Computed properties of TiV5Mn4 (P4/mmm)

The starting structure is a calculated one from the Alexandria database (agm003638766).

r2SCAN: meta-GGA DFT (our DFT code), gave the structure
HSE06: hybrid DFT (our DFT code), at the r2SCAN geometry
PBEsol: plane-wave DFT (our DFT code), relaxed for itself
PET-OMat-S: machine-learned potential, relaxed for itself

Computing times, on virtual CPUs of a shared AMD EPYC server
Method | k-points | One run
r2SCAN (our DFT code) | 11×11×2 | 54 s on 1 CPU
r2SCAN (VASP) | 11×11×2 | not given
PBEsol (our DFT code) | 11×11×2 | 33 s on 1 CPU
r2SCAN (our DFT code, second run) | 11×11×2 | 34 s on 1 CPU
HSE06 (our DFT code) | 10×10×2 | 65 s on 4 CPUs
HSEsol (our DFT code) | 10×10×2 | 65 s on 4 CPUs
PET-OMat-S | n/a | under 1 s on 1 CPU
One run is the wall time to compute the 10-atom cell from scratch, at fixed geometry with those k-points, plus any analysis of its bands, orbitals and charges, which differs between methods.

The properties listed below are for a state with no moment on Mn. The formation energy's elemental references include antiferromagnetic fcc Mn. HSE06 tends to make a metal's bands too wide and its moments too large, so a GGA is often nearer to measurement. The density of states is a broadened average over interpolated bands, and can be 20% or more from the value at the Fermi level itself.

Property | r2SCAN | HSE06 | PBEsol | PET-OMat-S
Formation energy (eV/atom) | −0.111 | n/a | −0.254 | −0.237
Volume per atom (Å³) | 12.26 | n/a | 12.01 | 12.49
Bulk modulus (GPa) | n/a | n/a | 230 | 198
Density of states at E_F (states/eV per atom) | 0.49 | 0.36 | 0.53 | n/a
Shear modulus (GPa) | n/a | n/a | 108 | 94
Debye temperature from elasticity (K) | n/a | n/a | 561 | 526
Highest phonon at Γ (cm⁻¹) | n/a | n/a | 376 | 358

It has no band gap in r2SCAN, and the states at the Fermi level are mainly V d and Mn d. It has none in HSE06 or HSEsol either.

At 0 K, PBEsol finds no imaginary vibration at the zone centre.

data_TiV5Mn4
_symmetry_space_group_name_H-M 'P4/mmm'
_symmetry_Int_Tables_number 123
_cell_length_a 2.872
_cell_length_b 2.872
_cell_length_c 14.87
_cell_angle_alpha 90
_cell_angle_beta 90
_cell_angle_gamma 90
loop_
_atom_site_label
_atom_site_fract_x
_atom_site_fract_y
_atom_site_fract_z
Ti1 0 0 0
V1 0.5 0.5 0.5
V2 0.5 0.5 0.1194
V3 0.5 0.5 0.3089
Mn1 0 0 0.2119
Mn2 0 0 0.4044